Trigonal W2Ta2S3Te3Se2 from first principles

This crystal was modelled from W2Mo2S3Se5 (P3m1; itself made from WSe2 by substitution) by replacing Mo by Ta, then replacing 60% of the Se by Te in an ordered pattern.

How was it computed?
We optimised the atoms and lattice with plane-wave rVV10 in the DFT code, keeping the symmetry.

Computing times, on virtual CPUs of a shared Intel Xeon (Granite Rapids) server
Method | k-points | One run
rVV10 | 11×11×1 | 2.1 min on 1 CPU
r2SCAN | 11×11×1 | 79 s on 1 CPU
One run is the wall time to compute the 12-atom cell from scratch, at fixed geometry with those k-points, plus any analysis of its bands, orbitals and charges, which differs between methods.

The density of states is a broadened average over interpolated bands, and can be 20% or more from the value at the Fermi level itself. The formation energy's elemental references include the S8 molecule. The geometry comes from the rVV10 functional, which tends to make lattice constants too large, by up to about 3%.

Where are the atoms?
data_W2Ta2S3Te3Se2
_symmetry_space_group_name_H-M 'P3m1'
_symmetry_Int_Tables_number 156
_cell_length_a 3.454
_cell_length_b 3.454
_cell_length_c 26.562
_cell_angle_alpha 90
_cell_angle_beta 90
_cell_angle_gamma 120
loop_
_atom_site_label
_atom_site_fract_x
_atom_site_fract_y
_atom_site_fract_z
S1 0 0 0.4294
S2 0 0 0.3156
S3 0.3333 0.6667 0.0615
Te1 0.3333 0.6667 0.1922
Se1 0 0 0.9461
Se2 0.3333 0.6667 0.6899
Te2 0 0 0.8126
Te3 0.3333 0.6667 0.5523
Ta1 0 0 0.1169
Ta2 0 0 0.6269
W1 0.3333 0.6667 0.3725
W2 0.3333 0.6667 0.8841

What is known of its stability?
Its rVV10 energy of mixing from W2Ta2S3Se5 and W2Ta2S3Te5 in the P3m1 structure is +10 meV/atom.

What does the calculation predict?
Property | rVV10
Formation energy (eV/atom) | −0.500
Volume per atom (Å³) | 22.87
Density of states within 0.4 eV of E_F (states/eV per atom) | 0.50

It has no band gap in rVV10.